Relaxed structures: BaMgAg2In

Films of BaMgAg2In with (100) faces were cut to different thicknesses. Each has the bulk's composition, and bare surfaces. The in-plane lattice was held at the bulk's, and all atoms relaxed.

BaMgAg2In (I-4m2), relaxed in r2SCAN:
{"group": "I-4m2", "cell": {"a": 4.589, "c": 12.621}, "sites": [["Ag", "4e", 0, 0, 0.386], ["Ba", "2a", 0, 0, 0], ["In", "2d", 0, 0.5, 0.75], ["Mg", "2c", 0, 0.5, 0.25]]}

BaMgAg2In (I-4m2), relaxed in PBEsol:
{"group": "I-4m2", "cell": {"a": 4.535, "c": 12.449}, "sites": [["Ag", "4e", 0, 0, 0.3871], ["Ba", "2a", 0, 0, 0], ["In", "2d", 0, 0.5, 0.75], ["Mg", "2c", 0, 0.5, 0.25]]}

The (100) surface of BaMgAg2In (I-4m2), 4.5 Å film, relaxed in r2SCAN:
10
Lattice="4.5888 0 0 0 12.6222 0 0 0 15.2588" pbc="T T F"
Mg 0 2.918 6.281
Ag 2.294 1.224 6.398
Ba 2.294 6.624 6.451
In 0 9.626 7.05
Ag 2.294 11.163 6.988
In 2.294 3.315 8.209
Ag 0 4.852 8.27
Ba 0 0.313 8.808
Ag 0 7.535 8.861
Mg 2.294 9.229 8.978

The (100) surface of BaMgAg2In (I-4m2), 4.5 Å film, relaxed in PBEsol:
10
Lattice="4.5348 0 0 0 12.449 0 0 0 15.2588" pbc="T T F"
Mg 0 2.888 6.305
Ag 2.267 1.23 6.44
Ba 2.267 6.503 6.483
Ag 2.267 11.016 6.95
In 0 9.486 6.95
In 2.267 3.262 8.309
Ag 0 4.791 8.309
Ba 0 0.279 8.775
Ag 0 7.454 8.819
Mg 2.267 9.112 8.954

The (100) surface of BaMgAg2In (I-4m2), 6.8 Å film, relaxed in r2SCAN:
15
Lattice="4.5888 0 0 0 12.6222 0 0 0 17.5175" pbc="T T F"
Ba 2.294 6.398 6.533
Ag 2.294 11.177 6.533
Ag 2.294 1.368 6.581
Mg 0 3.068 6.649
In 0 9.502 6.617
In 2.294 3.241 8.759
Ag 0 4.932 8.759
Ag 0 7.706 8.759
Mg 2.294 9.478 8.759
Ba 0 12.596 8.759
Ag 2.294 1.368 10.937
Mg 0 3.068 10.869
In 0 9.502 10.901
Ba 2.294 6.398 10.984
Ag 2.294 11.177 10.984

The (100) surface of BaMgAg2In (I-4m2), 6.8 Å film, relaxed in PBEsol:
15
Lattice="4.5348 0 0 0 12.449 0 0 0 17.5175" pbc="T T F"
Ag 2.267 11.029 6.547
Ag 2.267 1.344 6.613
Mg 0 3.017 6.634
Ba 2.267 6.3 6.589
In 0 9.381 6.607
In 2.267 3.196 8.759
Ag 0 4.868 8.759
Ag 0 7.612 8.759
Mg 2.267 9.345 8.759
Ba 0 12.428 8.759
Ag 2.267 1.344 10.905
Mg 0 3.017 10.884
Ba 2.267 6.3 10.928
In 0 9.381 10.911
Ag 2.267 11.029 10.97

The (100) surface of BaMgAg2In (I-4m2), 9.0 Å film, relaxed in r2SCAN:
20
Lattice="4.5888 0 0 0 12.6222 0 0 0 19.7763" pbc="T T F"
Ba 2.294 6.449 6.462
Ag 2.294 1.318 6.595
Mg 0 3.035 6.614
In 0 9.5 6.554
Ag 2.294 11.149 6.575
Ag 0 4.937 8.616
In 2.294 3.211 8.755
Ag 0 7.744 8.751
Ba 0 12.583 8.815
Mg 2.294 9.495 8.872
Mg 0 3.184 10.904
Ag 2.294 1.433 11.026
Ba 2.294 6.272 10.961
In 0 9.522 11.021
Ag 2.294 11.248 11.16
In 2.294 3.189 13.222
Ag 0 4.838 13.201
Ag 0 7.629 13.182
Mg 2.294 9.346 13.163
Ba 0 0.138 13.315

The (100) surface of BaMgAg2In (I-4m2), 9.0 Å film, relaxed in PBEsol:
20
Lattice="4.5348 0 0 0 12.449 0 0 0 19.7763" pbc="T T F"
Ba 2.267 6.354 6.531
Ag 2.267 1.297 6.626
Mg 0 2.983 6.61
In 0 9.371 6.57
Ag 2.267 11.001 6.59
Ag 0 4.873 8.637
In 2.267 3.17 8.762
Ag 0 7.636 8.77
Ba 0 12.418 8.821
Mg 2.267 9.366 8.864
Mg 0 3.141 10.912
Ag 2.267 1.412 11.007
Ba 2.267 6.194 10.955
In 0 9.394 11.014
Ag 2.267 11.098 11.139
Ag 0 7.522 13.15
Ba 0 0.129 13.245
In 2.267 3.147 13.207
Ag 0 4.777 13.187
Mg 2.267 9.208 13.166
